Pd2MnO4 (I41/amd)

The starting structure is that of CuRh2O4 (I41/amd), with Cu replaced by Mn, and Rh replaced by Pd.

VASP relaxed the atoms and the lattice in PBE+U, with PBE PAW potentials (O, Mn_pv, Pd), a 520 eV cutoff, Gaussian smearing of 0.05 eV, U = 3.9 eV on Mn d and 5×5×5 k-points along the computed cell's own vectors. r2SCAN was run once at that geometry, with no U, from the same starting spins. The spins are collinear and spin–orbit coupling is left out, so no moment has an orbital part. An atom's moment is the part within a sphere round it, so the atoms' moments needn't add up to the cell's. In a test, such moments on V to Ni lay typically 0.2 to 0.4 μB from measured ordered moments. In a test, a search of spin orders like the one below ended with antiparallel spins for three in four known antiferromagnets, and with parallel ones for seven in eight ferromagnets.

Computing times, on virtual CPUs of a shared Intel Xeon server
Method | k-points | Work | Runs | Total CPU time
PBE+U (VASP) | 5×5×5 | 1 cell of 14 atoms, relaxed | 7 | 2.1 h
r2SCAN (VASP) | 5×5×5 | 1 cell of 14 atoms, fixed geometry | 1 | 15 min
A total includes any relaxation, mostly from another method's geometry, and further runs for band edges, spin states, other properties or references, whose cells and meshes can differ.

A machine-learned potential finds that the relaxed structure, once disturbed, distorts and gains about 47 meV per atom or more. In a metal, r2SCAN tends to overstate moments. The PBE+U formation energy is against the pure elements, each relaxed by the same method but with no U on Mn. It includes the fitted corrections of Wang et al. (2021) that the Materials Project uses: −0.687 eV for each O and −1.668 eV for each Mn. In a test on known compounds, such values lay typically 0.05 eV per atom from measured enthalpies, and over 0.18 in one case of ten. It doesn't show whether the crystal is stable against other compounds.

The crystal is tetragonal, I41/amd (No. 141, origin choice 1), with a = 6.394 Å, c = 8.546 Å. These and the sites are of the conventional cell, and the computed one has 14 atoms.

Element | Site | Position | Spin moment in PBE+U (μB) | Spin moment in r2SCAN (μB)
O | 16h | 0.2730, 0, 0.1338 | −0.12 | −0.10
Mn | 4a | 0, 0, 0 | 4.47 | 4.30
Pd | 8d | 1/4, 0, 0.3750 | −0.47 | −0.54

Property | Method and value
Net spin moment of the 14-atom cell | PBE+U gives 6.32 μB, r2SCAN gives 6.00 μB
Formation energy | PBE+U gives −1.065 eV/atom
Volume | PBE+U gives 12.48 Å³ per atom

In PBE+U the state given has antiparallel spins that don't cancel, and no gap or one of under 0.1 eV. Its spins started with sizes of 5 μB on Mn. The crystal was first relaxed from a start with parallel spins, and two other patterns of signs were then tried at that geometry. The first state is the one given. The nearest other had antiparallel spins that cancel, and lay 93 meV per atom of Mn above it. An order that wasn't tried may lie lower. The relaxation kept the symmetry of the atoms and their starting spins. Any distortions of under 0.02 Å were then averaged out.